Relaxed structures: Ga2Al3P2As3

Films of Ga2Al3P2As3 with (100) faces were cut to different thicknesses. Each has the bulk's composition, and bare surfaces. Indices refer to the conventional cell of the ordered crystal (Imm2). On the tetragonal axes of the simpler crystal in which Al and Ga aren't told apart, (100) is of the type {100}. The in-plane lattice was held at the bulk's, and all atoms relaxed.

Ga2Al3P2As3 (Imm2), relaxed in PBEsol (VASP):
{"group": "Imm2", "cell": {"a": 3.951, "b": 3.952, "c": 27.912}, "sites": [["Al", "2a", 0, 0, 0.4045], ["Al", "2a", 0, 0, 0.5956], ["Al", "2a", 0, 0, 0.8013], ["As", "2b", 0, 0.5, 0.1471], ["As", "2b", 0, 0.5, 0.353], ["As", "2b", 0, 0.5, 0.7498], ["Ga", "2a", 0, 0, 0.0001], ["Ga", "2a", 0, 0, 0.1984], ["P", "2b", 0, 0.5, 0.5479], ["P", "2b", 0, 0.5, 0.9523]]}

The (100) surface of Ga2Al3P2As3 (Imm2), 4.0 Å film, relaxed in PBEsol (VASP):
20
Lattice="27.912 0 0 0 3.9516 0 0 0 14.9757" pbc="T T F"
As 23.647 0 5.666
As 7.531 0 6.159
As 18.711 0 6.238
Al 24.611 1.976 6.697
P 1.684 0 6.824
P 12.409 0 6.791
Ga 19.605 1.976 7.323
Al 16.605 0 7.402
Al 8.241 1.976 7.402
Ga 13.495 1.976 7.378
Al 22.197 0 7.573
Ga 27.451 0 7.598
Al 2.649 1.976 7.574
Ga 5.649 0 7.653
P 15.64 1.976 8.152
P 26.365 1.976 8.184
Al 10.655 0 8.279
As 4.755 1.976 8.737
As 21.487 1.976 8.816
As 9.691 1.976 9.31

The (100) surface of Ga2Al3P2As3 (Imm2), 5.9 Å film, relaxed in PBEsol (VASP):
30
Lattice="27.912 0 0 0 3.9516 0 0 0 16.9514" pbc="T T F"
As 6.918 0 6.222
As 18.056 0 6.242
As 23.783 0 6.236
P 1.326 0 6.34
P 12.627 0 6.358
Al 2.471 1.976 6.862
Al 8.164 1.976 6.851
Ga 13.764 1.976 6.919
Ga 19.292 1.976 6.884
Al 25.008 1.976 6.893
Ga 0.227 0 8.476
Ga 5.824 0 8.476
Al 11.498 0 8.476
Al 16.92 0 8.476
Al 22.659 0 8.476
As 4.327 1.976 8.476
As 10.007 1.976 8.476
P 15.543 1.976 8.476
As 21.162 1.976 8.476
P 26.762 1.976 8.476
Ga 13.764 1.976 10.032
Al 2.471 1.976 10.089
Al 8.164 1.976 10.1
Ga 19.292 1.976 10.067
Al 25.008 1.976 10.058
P 1.326 0 10.611
P 12.627 0 10.593
As 6.918 0 10.729
As 18.056 0 10.71
As 23.783 0 10.715

The (100) surface of Ga2Al3P2As3 (Imm2), 7.9 Å film, relaxed in PBEsol (VASP):
40
Lattice="27.912 0 0 0 3.9516 0 0 0 18.927" pbc="T T F"
As 6.894 0 6.185
As 18.071 0 6.188
As 23.837 0 6.232
P 12.64 0 6.305
P 1.278 0 6.405
Al 8.072 1.976 6.944
Al 2.382 1.976 7.015
Ga 13.712 1.976 6.983
Ga 19.236 1.976 6.961
Al 24.96 1.976 7.068
Ga 5.715 0 8.349
Al 11.394 0 8.308
Al 16.825 0 8.317
Al 22.544 0 8.324
Ga 0.128 0 8.466
As 4.267 1.976 8.537
As 9.94 1.976 8.492
P 15.482 1.976 8.49
As 21.089 1.976 8.515
P 26.698 1.976 8.628
P 12.742 0 10.299
P 1.526 0 10.437
As 7.133 0 10.412
As 18.223 0 10.39
As 23.896 0 10.435
Ga 14.084 1.976 10.461
Al 2.869 1.976 10.61
Al 8.588 1.976 10.603
Ga 19.671 1.976 10.578
Al 25.35 1.976 10.619
Al 11.004 0 11.859
Al 16.338 0 11.912
Ga 27.668 0 11.944
Ga 5.28 0 11.966
Al 22.028 0 11.983
P 15.234 1.976 12.522
P 26.596 1.976 12.622
As 4.115 1.976 12.739
As 9.881 1.976 12.695
As 20.85 1.976 12.742
